Relaxed structures: Ag2Nb2O3Se3

Hydrostatic pressure was applied to Ag2Nb2O3Se3. The atoms and the lattice relaxed at each pressure.

Ag2Nb2O3Se3 (R3), at 4 GPa, relaxed in PBE:
{"group": "R3", "cell": {"a": 6.225, "c": 15.445}, "sites": [["Ag", "3a", 0, 0, 0.2596], ["Ag", "3a", 0, 0, 0.721], ["Nb", "3a", 0, 0, 0.0487], ["Nb", "3a", 0, 0, 0.4708], ["O", "9b", 0.1192, 0.7857, 0.0935], ["Se", "9b", 0.0699, 0.3396, 0.5919]]}

Ag2Nb2O3Se3 (R3), at 8 GPa, relaxed in PBE:
{"group": "R3", "cell": {"a": 6.204, "c": 14.749}, "sites": [["Ag", "3a", 0, 0, 0.2561], ["Ag", "3a", 0, 0, 0.7516], ["Nb", "3a", 0, 0, 0.0472], ["Nb", "3a", 0, 0, 0.4651], ["O", "9b", 0, 0.562, 0.7562], ["Se", "9b", 0.0667, 0.3339, 0.5893]]}

Ag2Nb2O3Se3 (R3), at 16 GPa, relaxed in PBE:
{"group": "R3", "cell": {"a": 6.133, "c": 14.19}, "sites": [["Ag", "3a", 0, 0, 0.2557], ["Ag", "3a", 0, 0, 0.7556], ["Nb", "3a", 0, 0, 0.0489], ["Nb", "3a", 0, 0, 0.4624], ["O", "9b", 0.0001, 0.578, 0.7556], ["Se", "9b", 0.0656, 0.3334, 0.5889]]}
